Relaxed structures: In3As2Sb

The amount of Cd in In3As2Sb was varied, by putting it in place of one In atom (site 4 of 6) in cells of 24 and 12 atoms. In each cell the atoms and the lattice relaxed.

In3As2Sb (Cm), relaxed in vdW-DF-C09 (SIESTA):
{"group": "Cm", "cell": {"a": 23.046, "b": 4.445, "c": 7.692, "beta": 109.4}, "sites": [["As", "2a", 0.002, 0.5, 0.5086], ["As", "2a", 0.1658, 0.5, 0.999], ["As", "2a", 0.1668, 0, 0.4999], ["As", "2a", 0.3313, 0.5, 0.4945], ["In", "2a", 0.1265, 0.5, 0.6267], ["In", "2a", 0.1296, 0, 0.1293], ["In", "2a", 0.2871, 0.5, 0.1293], ["In", "2a", 0.2904, 0, 0.6128], ["In", "2a", 0.455, 0.5, 0.608], ["In", "2a", 0.4617, 0, 0.1449], ["Sb", "2a", 0.0009, 0, 0.9967], ["Sb", "2a", 0.3329, 0, 0.0003]]}

Cd substituting for In (site 4 of 6) in In3As2Sb (Cm), 8.33% Cd, relaxed in PBE (VASP):
24
Lattice="-2.61 4.4159 7.3242 2.6136 4.4551 -7.3469 -11.7075 -2.2222 0.0222" pbc="T T T"
Sb 2.563 4.453 -7.254
In -5.175 4.43 -4.472
Cd -9.041 2.222 -4.389
As -2.592 4.453 -3.675
As -6.475 2.235 -3.629
In -10.429 -0.055 -1.098
In -10.414 4.465 -1.105
In -6.326 2.211 -0.983
In -2.684 4.437 -0.965
In -6.364 6.652 -0.985
Sb -7.821 0.012 0.014
As -3.874 2.217 0.026
Sb -7.812 4.426 0.005
Sb -0.018 4.437 0.008
As -3.893 6.658 -0.002
In -3.928 6.628 2.739
In -3.915 2.223 2.76
In -11.725 2.207 2.903
In -7.812 4.439 2.865
As -1.335 2.199 3.579
As -1.344 6.663 3.565
As -9.112 2.206 3.694
As -5.237 4.421 3.658
In -5.279 4.413 6.363

Cd substituting for In (site 4 of 6) in In3As2Sb (Cm), 8.33% Cd, relaxed in vdW-DF-C09 (SIESTA):
24
Lattice="-2.5947 4.3654 7.2672 2.599 4.3945 -7.2836 -11.6074 -2.1953 0.0324" pbc="T T T"
Sb 2.553 4.389 -7.156
In -5.127 4.376 -4.434
Cd -8.952 2.188 -4.304
As -6.415 2.207 -3.588
As -2.569 4.395 -3.633
In -10.344 -0.068 -1.093
In -10.329 4.422 -1.1
In -6.266 2.183 -0.963
In -6.308 6.568 -0.964
In -2.653 4.381 -0.945
Sb -7.763 0.012 0.019
As -3.834 2.186 0.039
Sb -7.753 4.367 0.013
Sb -0.007 4.381 0.004
As -3.857 6.575 0.013
In -3.889 2.198 2.741
In -3.905 6.548 2.722
In -7.751 4.385 2.842
In -11.62 2.18 2.88
As -1.329 2.169 3.532
As -1.341 6.582 3.523
As -5.2 4.368 3.64
As -9.039 2.181 3.674
In -5.225 4.361 6.323

Cd substituting for In (site 4 of 6) in In3As2Sb (Cm), 16.7% Cd, relaxed in PBE (VASP):
12
Lattice="0 4.4192 0 -2.5954 0 7.3071 11.7343 -2.2096 0.0195" pbc="T T T"
As 7.839 0 0.033
Sb 3.885 2.21 0.007
Sb 11.693 2.21 0.106
In 7.82 0 2.768
Cd 0.031 0 2.947
In 3.932 2.21 2.872
As 10.385 0 3.568
As 2.623 0 3.675
As 6.51 2.21 3.657
In -1.327 2.21 6.179
In 2.79 0 6.317
In 6.467 2.21 6.359

Cd substituting for In (site 4 of 6) in In3As2Sb (Cm), 16.7% Cd, relaxed in vdW-DF-C09 (SIESTA):
12
Lattice="0 4.3701 0 -2.5663 0 7.2292 11.6207 -2.1851 0.0256" pbc="T T T"
As 7.766 0 0.036
Sb -0.037 0 0.116
In 7.742 0 2.737
In 3.895 2.185 2.83
Cd 0.04 0 2.951
As 10.285 0 3.518
As 2.598 0 3.63
As 6.447 2.185 3.621
In -1.323 2.185 6.106
In 2.767 0 6.251
In 6.422 2.185 6.3
Sb 1.272 2.185 7.227
